Relaxed structures: DyVO4

Superlattices of DyVO4 and DyAsO4 were built with (001) interfaces. Each has n planes of V and then n of As, and n was varied. Each stands free: its atoms and lattice relaxed, so the two kinds of layer share one in-plane lattice. The two pure crystals are given unstrained, in the same structure.

DyVO4 (I41/amd), spin-polarized, relaxed in PBEsol+U (our DFT code):
{"group": "I4_1/amd", "origin": 2, "cell": {"a": 7.119, "c": 6.257}, "sites": [["Dy", "4b", 0, 0.25, 0.375], ["O", "16h", 0, 0.0649, 0.7016], ["V", "4a", 0, 0.25, 0.875]]}

Dy2VAsO8 (I-4m2), 1 + 1 superlattice, spin-polarized, relaxed in PBEsol+U (our DFT code):
{"group": "I-4m2", "cell": {"a": 7.097, "c": 6.278}, "sites": [["As", "2b", 0, 0, 0.5], ["Dy", "2a", 0, 0, 0], ["Dy", "2d", 0, 0.5, 0.75], ["O", "8i", 0, 0.1823, 0.6751], ["O", "8i", 0, 0.3157, 0.0753], ["V", "2c", 0, 0.5, 0.25]]}

Dy2VAsO8 (I-4m2), 1 + 1 superlattice, spin-polarized, relaxed in r2SCAN (our DFT code):
{"group": "I-4m2", "cell": {"a": 7.093, "c": 6.315}, "sites": [["As", "2b", 0, 0, 0.5], ["Dy", "2a", 0, 0, 0], ["Dy", "2d", 0, 0.5, 0.75], ["O", "8i", 0, 0.1822, 0.672], ["O", "8i", 0, 0.3153, 0.0767], ["V", "2c", 0, 0.5, 0.25]]}

DyAsO4 (I41/amd), spin-polarized, relaxed in PBEsol (VASP) (doubtful):
{"group": "I4_1/amd", "origin": 2, "cell": {"a": 7.078, "c": 6.323}, "sites": [["As", "4a", 0, 0.25, 0.875], ["Dy", "4b", 0, 0.25, 0.375], ["O", "16h", 0, 0.0673, 0.698]]}

DyAsO4 (I41/amd), spin-polarized, relaxed in PBEsol+U (our DFT code):
{"group": "I4_1/amd", "origin": 2, "cell": {"a": 7.078, "c": 6.296}, "sites": [["As", "4a", 0, 0.25, 0.875], ["Dy", "4b", 0, 0.25, 0.375], ["O", "16h", 0, 0.0681, 0.6991]]}

DyAsO4 (I41/amd), spin-polarized, relaxed in r2SCAN (our DFT code):
{"group": "I4_1/amd", "origin": 2, "cell": {"a": 7.065, "c": 6.324}, "sites": [["As", "4a", 0, 0.25, 0.875], ["Dy", "4b", 0, 0.25, 0.375], ["O", "16h", 0, 0.0678, 0.7023]]}
